Magnetic moments of Cs2Ag3CrO4 (Ibam)

The starting structure is that of Cs2Li3GaO4 (Ibam), with Ga replaced by Cr, and Li replaced by Ag.

Method
VASP relaxed the atoms and the lattice in PBE+U, with PBE PAW potentials (O, Cr_pv, Ag, Cs_sv), a 520 eV cutoff, Gaussian smearing of 0.05 eV, U = 3.7 eV on Cr d and 4×4×4 k-points along the computed cell's own vectors. r2SCAN was run once at that geometry, with no U, from the same starting spins. Its potential for Cr has the 3p shell in the core. The spins are collinear and spin–orbit coupling is left out, so no moment has an orbital part. An atom's moment is the part within a sphere round it, so the atoms' moments needn't add up to the cell's. In a test, such moments on V to Ni lay typically 0.2 to 0.4 μB from measured ordered moments. In a test, a search of spin orders like the one below ended with antiparallel spins for three in four known antiferromagnets, and with parallel ones for seven in eight ferromagnets.

Computing times, on virtual CPUs of a shared Intel Xeon server
Method | k-points | Work | Runs | Total CPU time
PBE+U (VASP) | 4×4×4 | 1 cell of 20 atoms, relaxed | 5 | 6.2 h
r2SCAN (VASP) | 4×4×4 | 1 cell of 20 atoms, fixed geometry | 1 | 3.1 h
A total includes any relaxation, mostly from another method's geometry, and further runs for band edges, spin states, other properties or references, whose cells and meshes can differ.

A machine-learned potential finds that the relaxed structure, once disturbed, distorts and gains about 133 meV per atom or more. In a metal, r2SCAN tends to overstate moments. The PBE+U formation energy is against the pure elements, each relaxed by the same method but with no U on Cr. It includes the fitted corrections of Wang et al. (2021) that the Materials Project uses: −0.687 eV for each O and −1.999 eV for each Cr. In a test on known compounds, such values lay typically 0.05 eV per atom from measured enthalpies, and over 0.18 in one case of ten. It doesn't show whether the crystal is stable against other compounds.

Structure
The crystal is orthorhombic, Ibam (No. 72), with a = 5.821 Å, b = 11.611 Å, c = 12.865 Å. These and the sites are of the conventional cell, and the computed one has 20 atoms.

Element | Site | Position | Spin moment in PBE+U (μB) | Spin moment in r2SCAN (μB)
O | 16k | 0.1725, 0.0894, 0.1632 | −0.04 | −0.02
Cr | 4a | 0, 0, 1/4 | 2.03 | 1.85
Ag | 8g | 0, 0.2587, 1/4 | 0.01 | 0.01
Ag | 4b | 0, 1/2, 1/4 | 0.00 | 0.00
Cs | 8j | 0.2658, 0.3823, 0 | 0.00 | 0.00

Results
Property | Method and value
Net spin moment of the 20-atom cell | PBE+U gives 3.92 μB, r2SCAN gives 3.73 μB
Formation energy | PBE+U gives −1.024 eV/atom
Volume | PBE+U gives 21.74 Å³ per atom

In PBE+U the state given has parallel spins, and no gap or one of under 0.1 eV. Its spins started with sizes of 4 μB on Cr. The crystal was first relaxed from a start with parallel spins, and one other pattern of signs was then tried at that geometry. The first state is the one given. The other had antiparallel spins that cancel, and lay 7 meV per atom of Cr above it. So small a difference leaves the true order open. The relaxation kept the symmetry of the atoms and their starting spins. Any distortions of under 0.02 Å were then averaged out.